Monoclinic HfTiS4 from first principles

The starting structure is that of HfO2 (Pca2_1), with O replaced by S and half of the Hf replaced by Ti in one ordered arrangement.

Method
VASP relaxed the cell in PBE, with PBE PAW potentials (S, Ti_sv, Hf_pv), a 450 eV cutoff, Gaussian smearing of 0.02 eV. That geometry also served for the hybrid HSE06 (VASP). A copy was also relaxed with the machine-learned potential PET-MAD-S 1.6.

Computing times, on virtual CPUs of a shared server
Method | k-points | One run
PBE (VASP) | 5×4×5 | not given
r2SCAN (GPAW) | 5×4×5 | 8.2 min on 8 CPUs
HSE06 (VASP) | 3×3×3 | not given
PET-MAD-S 1.6 | n/a | under 1 s on 1 CPU
One run is the wall time to compute the 12-atom cell from scratch, at fixed geometry with those k-points, plus any analysis of its bands, orbitals and charges, which differs between methods.

The formation energy's elemental references include the S8 molecule.

Structure
data_HfTiS4
_symmetry_space_group_name_H-M 'Pc'
_symmetry_Int_Tables_number 7
_cell_length_a 5.97
_cell_length_b 6.245
_cell_length_c 6.026
_cell_angle_alpha 90
_cell_angle_beta 90.83
_cell_angle_gamma 90
loop_
_atom_site_label
_atom_site_fract_x
_atom_site_fract_y
_atom_site_fract_z
S1 0.91 0.6244 0.3734
S2 0.5706 0.0051 0.4974
S3 0.4416 0.5007 0.4991
S4 0.0756 0.1361 0.3567
Ti1 0.7225 0.316 0.2516
Hf1 0.2797 0.1897 0.7478

Hf has 7 S at 2.47 to 2.66 Å; Ti has 7 S at 2.34 to 2.67 Å.

Stability
At 0 K, PET-MAD-S 1.6 finds no imaginary vibration at the zone centre.

Properties
Property | Method and value
Band gap (eV) | PBE gives 0.57, HSE06 gives 1.37
Formation energy (eV/atom) | PBE gives −1.250, PET-MAD-S 1.6 gives −1.500
Volume per atom (Å³) | PBE gives 18.72, PET-MAD-S 1.6 gives 18.55
Bulk modulus (GPa) | PET-MAD-S 1.6 gives 101
Harmonic-mean hole mass (m_e) | PBE gives 0.36

In PBE the gap is indirect; the valence edge is mainly S p; the conduction edge is mainly Ti d.